Trigonal SrIrZnSn from first principles

The starting structure is a calculated one from the Alexandria database (agm005192311).

r2SCAN: meta-GGA DFT (our DFT code), gave the structure
HSE06: hybrid DFT (our DFT code), at the r2SCAN geometry
PBEsol: plane-wave DFT (our DFT code), relaxed for itself
MACE-MPA-0: machine-learned potential, relaxed for itself

Computing times, on virtual CPUs of a shared AMD EPYC server
Method | k-points | One run
r2SCAN (our DFT code) | 9×9×9 | 44 s on 1 CPU
r2SCAN (VASP) | 9×9×9 | not given
PBEsol (our DFT code) | 9×9×9 | 36 s on 1 CPU
r2SCAN+SOC (our DFT code) | 9×9×9 | 1.8 min on 1 CPU
mBEEF (VASP) | 9×9×9 | not given
HSE06 (our DFT code) | 9×9×9 | 2 min on 8 CPUs
MACE-MPA-0 | n/a | under 1 s on 1 CPU
One run is the wall time to compute the 4-atom cell from scratch, at fixed geometry with those k-points, plus any analysis of its bands, orbitals and charges, which differs between methods.

The Fermi velocity is from interpolated bands, which at times puts it 10 to 20% too low. HSE06 tends to make a metal's bands too wide and its moments too large, so a GGA is often nearer to measurement. The density of states is a broadened average over interpolated bands, and can be 20% or more from the value at the Fermi level itself.

Property | Method and value
Formation energy (eV/atom) | r2SCAN gives −0.458, PBEsol gives −0.382, MACE-MPA-0 gives −0.400
Volume per atom (Å³) | r2SCAN gives 24.13, PBEsol gives 23.51, MACE-MPA-0 gives 24.83
Bulk modulus (GPa) | PBEsol gives 68, MACE-MPA-0 gives 57
Density of states at E_F (states/eV per atom) | r2SCAN gives 0.28, HSE06 gives 0.23, PBEsol gives 0.32
Shear modulus (GPa) | PBEsol gives 29, MACE-MPA-0 gives 23
Debye temperature from elasticity (K) | PBEsol gives 217, MACE-MPA-0 gives 198
Highest phonon at Γ (cm⁻¹) | PBEsol gives 200, MACE-MPA-0 gives 176
Mean Fermi velocity (10⁵ m/s) | r2SCAN gives 6.2, HSE06 gives 7.7, PBEsol gives 5.6

It has no band gap in r2SCAN. It has none in HSE06 either.

At 0 K, PBEsol finds no imaginary vibration at the zone centre.

The crystal is trigonal (R3m). Its primitive cell in extended XYZ format, in Å:
4
Lattice="2.2167 3.8394 0 -2.2167 3.8394 0 0 -2.5596 5.6713" pbc="T T T"
Zn 0 2.56 2.09
Sr 0 5.119 5.667
Sn 0 0 3.329
Ir 0 5.119 2.388